Relaxed structures: Y6Ge3Se2S

Biaxial strain was applied to Y6Ge3Se2S in the (001) plane. Positive strain is tensile. Indices refer to the conventional cell of the ordered crystal (C2/m). On the hexagonal axes of the simpler crystal in which S and Se aren't told apart, (001) is of the type {0001}. The atoms and the rest of the lattice relaxed, so that the only stress is the imposed one.

Y6Ge3Se2S (C2/m), relaxed in r2SCAN+D3(BJ)-ATM (our DFT code):
{"group": "C2/m", "cell": {"a": 7.086, "b": 12.269, "c": 7.118, "beta": 109.38}, "sites": [["Ge", "2b", 0, 0.5, 0], ["Ge", "4g", 0, 0.1683, 0], ["S", "2c", 0, 0, 0.5], ["Se", "4h", 0, 0.3336, 0.5], ["Y", "4i", 0.2411, 0, 0.2382], ["Y", "8j", 0.2491, 0.3358, 0.2396]]}

Y6Ge3Se2S (C2/m), relaxed in OFR2 (VASP):
{"group": "C2/m", "cell": {"a": 7.038, "b": 12.186, "c": 7.061, "beta": 109.41}, "sites": [["Ge", "2b", 0, 0.5, 0], ["Ge", "4g", 0, 0.1684, 0], ["S", "2c", 0, 0, 0.5], ["Se", "4h", 0, 0.3336, 0.5], ["Y", "4i", 0.2415, 0, 0.2396], ["Y", "8j", 0.2496, 0.3359, 0.2411]]}

Y6Ge3Se2S (C2/m), relaxed in LDA (CP2K):
{"group": "C2/m", "cell": {"a": 6.916, "b": 11.972, "c": 6.98, "beta": 109.28}, "sites": [["Ge", "2b", 0, 0.5, 0], ["Ge", "4g", 0, 0.169, 0], ["S", "2c", 0, 0, 0.5], ["Se", "4h", 0, 0.3337, 0.5], ["Y", "4i", 0.2421, 0, 0.2431], ["Y", "8j", 0.2485, 0.1638, 0.7544]]}

Y6Ge3Se2S (C2/m), -0.75% biaxial strain in the (001) plane, relaxed in r2SCAN (our DFT code):
{"group": "C2/m", "cell": {"a": 7.062, "b": 12.232, "c": 7.175, "beta": 109.16}, "sites": [["Ge", "2b", 0, 0.5, 0], ["Ge", "4g", 0, 0.1683, 0], ["S", "2c", 0, 0, 0.5], ["Se", "4h", 0, 0.3336, 0.5], ["Y", "4i", 0.241, 0, 0.2378], ["Y", "8j", 0.2489, 0.3358, 0.2393]]}

Y6Ge3Se2S (C2/m), -0.75% biaxial strain in the (001) plane, relaxed in PBEsol (our DFT code):
{"group": "C2/m", "cell": {"a": 6.949, "b": 12.028, "c": 7.086, "beta": 109.08}, "sites": [["Ge", "2b", 0, 0.5, 0], ["Ge", "4g", 0, 0.1691, 0], ["S", "2c", 0, 0, 0.5], ["Se", "4h", 0, 0.3338, 0.5], ["Y", "4i", 0.2419, 0, 0.2422], ["Y", "8j", 0.2488, 0.1639, 0.7551]]}

Y6Ge3Se2S (C2/m), -0.75% biaxial strain in the (001) plane, relaxed in HSE06 (our DFT code):
{"group": "C2/m", "cell": {"a": 7.059, "b": 12.226, "c": 7.156, "beta": 109.2}, "sites": [["Ge", "2b", 0, 0.5, 0], ["Ge", "4g", 0, 0.1684, 0], ["S", "2c", 0, 0, 0.5], ["Se", "4h", 0, 0.3336, 0.5], ["Y", "4i", 0.2408, 0, 0.2376], ["Y", "8j", 0.249, 0.3359, 0.2394]]}

Y6Ge3Se2S (C2/m), +0.75% biaxial strain in the (001) plane, relaxed in r2SCAN (our DFT code):
{"group": "C2/m", "cell": {"a": 7.169, "b": 12.417, "c": 7.118, "beta": 109.62}, "sites": [["Ge", "2b", 0, 0.5, 0], ["Ge", "4g", 0, 0.1681, 0], ["S", "2c", 0, 0, 0.5], ["Se", "4h", 0, 0.3335, 0.5], ["Y", "4i", 0.2408, 0, 0.2375], ["Y", "8j", 0.2487, 0.3358, 0.2386]]}

Y6Ge3Se2S (C2/m), +0.75% biaxial strain in the (001) plane, relaxed in PBEsol (our DFT code):
{"group": "C2/m", "cell": {"a": 7.054, "b": 12.21, "c": 7.012, "beta": 109.59}, "sites": [["Ge", "2b", 0, 0.5, 0], ["Ge", "4g", 0, 0.1688, 0], ["S", "2c", 0, 0, 0.5], ["Se", "4h", 0, 0.3337, 0.5], ["Y", "4i", 0.2418, 0, 0.242], ["Y", "8j", 0.2491, 0.1639, 0.7559]]}

Y6Ge3Se2S (C2/m), +0.75% biaxial strain in the (001) plane, relaxed in HSE06 (our DFT code):
{"group": "C2/m", "cell": {"a": 7.165, "b": 12.411, "c": 7.099, "beta": 109.66}, "sites": [["Ge", "2b", 0, 0.5, 0], ["Ge", "4g", 0, 0.1683, 0], ["S", "2c", 0, 0, 0.5], ["Se", "4h", 0, 0.3335, 0.5], ["Y", "4i", 0.2407, 0, 0.2373], ["Y", "8j", 0.2488, 0.3359, 0.2387]]}

Y6Ge3Se2S (C2/m), +1.5% biaxial strain in the (001) plane, relaxed in r2SCAN (our DFT code):
{"group": "C2/m", "cell": {"a": 7.222, "b": 12.509, "c": 7.09, "beta": 109.85}, "sites": [["Ge", "2b", 0, 0.5, 0], ["Ge", "4g", 0, 0.1681, 0], ["S", "2c", 0, 0, 0.5], ["Se", "4h", 0, 0.3335, 0.5], ["Y", "4i", 0.2408, 0, 0.2374], ["Y", "8j", 0.2486, 0.3358, 0.2383]]}

Y6Ge3Se2S (C2/m), +1.5% biaxial strain in the (001) plane, relaxed in PBEsol (our DFT code):
{"group": "C2/m", "cell": {"a": 7.107, "b": 12.301, "c": 6.976, "beta": 109.85}, "sites": [["Ge", "2b", 0, 0.5, 0], ["Ge", "4g", 0, 0.1687, 0], ["S", "2c", 0, 0, 0.5], ["Se", "4h", 0, 0.3336, 0.5], ["Y", "4i", 0.2418, 0, 0.2419], ["Y", "8j", 0.2492, 0.1639, 0.7562]]}

Y6Ge3Se2S (C2/m), +1.5% biaxial strain in the (001) plane, relaxed in r2SCAN+D3(BJ)-ATM (our DFT code):
{"group": "C2/m", "cell": {"a": 7.192, "b": 12.454, "c": 7.059, "beta": 109.86}, "sites": [["Ge", "2b", 0, 0.5, 0], ["Ge", "4g", 0, 0.1681, 0], ["S", "2c", 0, 0, 0.5], ["Se", "4h", 0, 0.3335, 0.5], ["Y", "4i", 0.241, 0, 0.2381], ["Y", "8j", 0.2489, 0.3358, 0.2391]]}

Y6Ge3Se2S (C2/m), +1.5% biaxial strain in the (001) plane, relaxed in OFR2 (VASP):
{"group": "C2/m", "cell": {"a": 7.144, "b": 12.369, "c": 7.0, "beta": 109.89}, "sites": [["Ge", "2b", 0, 0.5, 0], ["Ge", "4g", 0, 0.1682, 0], ["S", "2c", 0, 0, 0.5], ["Se", "4h", 0, 0.3335, 0.5], ["Y", "4i", 0.2414, 0, 0.2394], ["Y", "8j", 0.2493, 0.3358, 0.2405]]}

Y6Ge3Se2S (C2/m), +1.5% biaxial strain in the (001) plane, relaxed in HSE06 (our DFT code):
{"group": "C2/m", "cell": {"a": 7.219, "b": 12.503, "c": 7.071, "beta": 109.89}, "sites": [["Ge", "2b", 0, 0.5, 0], ["Ge", "4g", 0, 0.1682, 0], ["S", "2c", 0, 0, 0.5], ["Se", "4h", 0, 0.3335, 0.5], ["Y", "4i", 0.2406, 0, 0.2372], ["Y", "8j", 0.2487, 0.3359, 0.2384]]}

Y6Ge3Se2S (C2/m), +1.5% biaxial strain in the (001) plane, relaxed in LDA (CP2K):
{"group": "C2/m", "cell": {"a": 7.02, "b": 12.152, "c": 6.905, "beta": 109.81}, "sites": [["Ge", "2b", 0, 0.5, 0], ["Ge", "4g", 0, 0.1688, 0], ["S", "2c", 0, 0, 0.5], ["Se", "4h", 0, 0.3337, 0.5], ["Y", "4i", 0.242, 0, 0.2429], ["Y", "8j", 0.2488, 0.1638, 0.755]]}

Y6Ge3Se2S (C2/m), +1.5% biaxial strain in the (001) plane, other dimensions held, relaxed in r2SCAN (our DFT code):
{"group": "C2/m", "cell": {"a": 7.222, "b": 12.509, "c": 7.158, "beta": 109.66}, "sites": [["Ge", "2b", 0, 0.5, 0], ["Ge", "4g", 0, 0.168, 0], ["S", "2c", 0, 0, 0.5], ["Se", "4h", 0, 0.3335, 0.5], ["Y", "4i", 0.2406, 0, 0.2366], ["Y", "8j", 0.2483, 0.3358, 0.2375]]}

Y6Ge3Se2S (C2/m), +1.5% biaxial strain in the (001) plane, other dimensions held, relaxed in PBEsol (our DFT code):
{"group": "C2/m", "cell": {"a": 7.107, "b": 12.301, "c": 7.06, "beta": 109.6}, "sites": [["Ge", "2b", 0, 0.5, 0], ["Ge", "4g", 0, 0.1687, 0], ["S", "2c", 0, 0, 0.5], ["Se", "4h", 0, 0.3336, 0.5], ["Y", "4i", 0.2416, 0, 0.241], ["Y", "8j", 0.2495, 0.1639, 0.757]]}

Y6Ge3Se2S (C2/m), +1.5% biaxial strain in the (001) plane, other dimensions held, relaxed in HSE06 (our DFT code):
{"group": "C2/m", "cell": {"a": 7.219, "b": 12.503, "c": 7.139, "beta": 109.7}, "sites": [["Ge", "2b", 0, 0.5, 0], ["Ge", "4g", 0, 0.1681, 0], ["S", "2c", 0, 0, 0.5], ["Se", "4h", 0, 0.3335, 0.5], ["Y", "4i", 0.2404, 0, 0.2364], ["Y", "8j", 0.2484, 0.3359, 0.2376]]}
